Computed properties of TiPtIn (P-62m)

This crystal was derived from TiPdIn (P-62m) by replacing Pd by Pt.

Method
The geometry is from r2SCAN (our DFT code, 500 eV cutoff) under symmetry constraints. Single-point runs followed with AM05 (VASP). Values from PBEsol (our DFT code) and the machine-learned potential MACE-MPA-0 follow a separate relaxation.

Computing times, on virtual CPUs of a shared AMD EPYC server
Method | k-points | One run
r2SCAN (our DFT code) | 5×5×11 | 1.8 min on 1 CPU
PBEsol (our DFT code) | 5×5×11 | 1.7 min on 1 CPU
AM05 (VASP) | 5×5×11 | not given
LAK (VASP) | 5×5×11 | not given
MACE-MPA-0 | n/a | under 1 s on 1 CPU
PBEsol+DMFT (w2dynamics) | 12×6×6 | not given
One run is the wall time to compute the 9-atom cell from scratch, at fixed geometry with those k-points, plus any analysis of its bands, orbitals and charges, which differs between methods. DMFT's k-points and times are for primitive cells, which can have fewer atoms, and one run covers its bands and all the iterations of its loop.

A machine-learned potential finds that this structure, once disturbed, distorts and gains at least 13 meV per atom. r2SCAN tends to overstate a metal's moments. The density of states is a broadened average over interpolated bands, and can be 20% or more from the value at the Fermi level itself. The spins were started parallel, and another order may lie lower.

Properties
Property | r2SCAN | PBEsol | MACE-MPA-0 | AM05
Formation energy (eV/atom) | −0.688 | −0.612 | −0.574 | n/a
Spin moment per atom (μB) | 0.16 | 0.10 | n/a | 0.08
Volume per atom (Å³) | 17.61 | 17.26 | 17.95 | n/a
Bulk modulus (GPa) | 151 | 148 | 142 | n/a
Density of states within 0.4 eV of E_F (states/eV per atom) | 0.46 | 0.66 | n/a | 0.72
Shear modulus (GPa) | 59 | n/a | 41 | n/a
Debye temperature from elasticity (K) | 294 | n/a | 246 | n/a

It has no band gap in r2SCAN, and the states at the Fermi level are mainly Ti d. Dynamical mean-field theory (PBEsol+DMFT in w2dynamics; U = 3.7 eV and J = 0.57 eV on Ti d) describes the paramagnet at 600 K. Such results depend on U and J. The paramagnet is a Fermi liquid. It has a mass enhancement of 1.4 and no large unscreened d moment.

Stability
At 0 K, PBEsol finds no imaginary vibration at the zone centre.

Structure
data_TiPtIn
_symmetry_space_group_name_H-M 'P-62m'
_symmetry_Int_Tables_number 189
_cell_length_a 7.562
_cell_length_b 7.562
_cell_length_c 3.201
_cell_angle_alpha 90
_cell_angle_beta 90
_cell_angle_gamma 120
loop_
_atom_site_label
_atom_site_fract_x
_atom_site_fract_y
_atom_site_fract_z
Ti1 0 0.3832 0
Pt1 0 0 0
Pt2 0.3333 0.6667 0.5
In1 0 0.7141 0.5